Relaxed structures: Bi2TeI

The amount of Cl in Bi2TeI was varied, by putting it in place of one Te atom in cells of 32 and 16 atoms. In each cell the atoms and the lattice relaxed.

Bi2TeI (R-3m), relaxed in r2SCAN+D3(BJ):
{"group": "R-3m", "cell": {"a": 4.381, "c": 55.31}, "sites": [["Bi", "6c", 0, 0, 0.3183], ["Bi", "6c", 0, 0, 0.4414], ["I", "6c", 0, 0, 0.0704], ["Te", "6c", 0, 0, 0.1947]]}

Cl substituting for Te in Bi2TeI (R-3m), 12.5% Cl, spin-polarized, relaxed in r2SCAN+D3(BJ):
{"group": "R3m", "cell": {"a": 8.811, "c": 54.424}, "sites": [["Bi", "3a", 0, 0, 0.3189], ["Bi", "3a", 0, 0, 0.4414], ["Bi", "3a", 0, 0, 0.5577], ["Bi", "3a", 0, 0, 0.6822], ["Bi", "9b", 0.0003, 0.5001, 0.5586], ["Bi", "9b", 0.0006, 0.5003, 0.3184], ["Bi", "9b", 0.0016, 0.5008, 0.6822], ["Bi", "9b", 0.1689, 0.3377, 0.7751], ["Cl", "3a", 0, 0, 0.8003], ["I", "3a", 0, 0, 0.0713], ["I", "3a", 0, 0, 0.9301], ["I", "9b", 0.1667, 0.3333, 0.4038], ["I", "9b", 0.1674, 0.3349, 0.2632], ["Te", "3a", 0, 0, 0.1947], ["Te", "9b", 0.0024, 0.5012, 0.8056], ["Te", "9b", 0.1682, 0.3363, 0.5276]]}

Cl substituting for Te in Bi2TeI (R-3m), 12.5% Cl, spin-polarized, relaxed in PBE+D3(BJ):
{"group": "R3m", "cell": {"a": 8.824, "c": 52.078}, "sites": [["Bi", "3a", 0, 0, 0.3169], ["Bi", "3a", 0, 0, 0.443], ["Bi", "3a", 0, 0, 0.5578], ["Bi", "3a", 0, 0, 0.6819], ["Bi", "9b", 0.0051, 0.5025, 0.558], ["Bi", "9b", 0.1668, 0.3335, 0.775], ["Bi", "9b", 0.1672, 0.3344, 0.0157], ["Bi", "9b", 0.1674, 0.3349, 0.6502], ["Cl", "3a", 0, 0, 0.1987], ["I", "3a", 0, 0, 0.0686], ["I", "3a", 0, 0, 0.9303], ["I", "9b", 0.0022, 0.5011, 0.0689], ["I", "9b", 0.1669, 0.3338, 0.264], ["Te", "3a", 0, 0, 0.8072], ["Te", "9b", 0.004, 0.502, 0.8077], ["Te", "9b", 0.1682, 0.3363, 0.5257]]}

Cl substituting for Te in Bi2TeI (R-3m), 25% Cl, relaxed in r2SCAN+D3(BJ):
16
Lattice="-4.4408 0 0 2.2204 -3.8458 0 0 2.5639 35.4438" pbc="T T T"
Bi 0 -2.564 0.954
I 0 0 3.954
Bi -2.22 -1.282 6.011
Te 0 -2.564 7.665
Cl 0 0 10.618
Bi -2.22 -1.282 11.815
I 0 -2.564 13.667
Bi 0 0 16.654
Bi -2.22 -1.282 18.296
I -2.22 1.282 21.279
Bi 0 0 23.353
Te -2.22 -1.282 25.004
Te -2.22 1.282 28.052
Bi 0 0 29.71
I -2.22 -1.282 31.76
Bi -2.22 1.282 34.758

Cl substituting for Te in Bi2TeI (R-3m), 25% Cl, relaxed in PBE+D3(BJ):
16
Lattice="-4.4474 0 0 2.2237 -3.8516 0 0 2.5677 33.9812" pbc="T T T"
Bi 0 -2.568 0.899
I 0 0 3.667
Bi -2.224 -1.284 5.718
Te 0 -2.568 7.377
Cl 0 0 10.182
Bi -2.224 -1.284 11.402
I 0 -2.568 13.254
Bi 0 0 15.966
Bi -2.224 -1.284 17.623
I -2.224 1.284 20.356
Bi 0 0 22.436
Te -2.224 -1.284 24.093
Te -2.224 1.284 26.757
Bi 0 0 28.425
I -2.224 -1.284 30.467
Bi -2.224 1.284 33.227
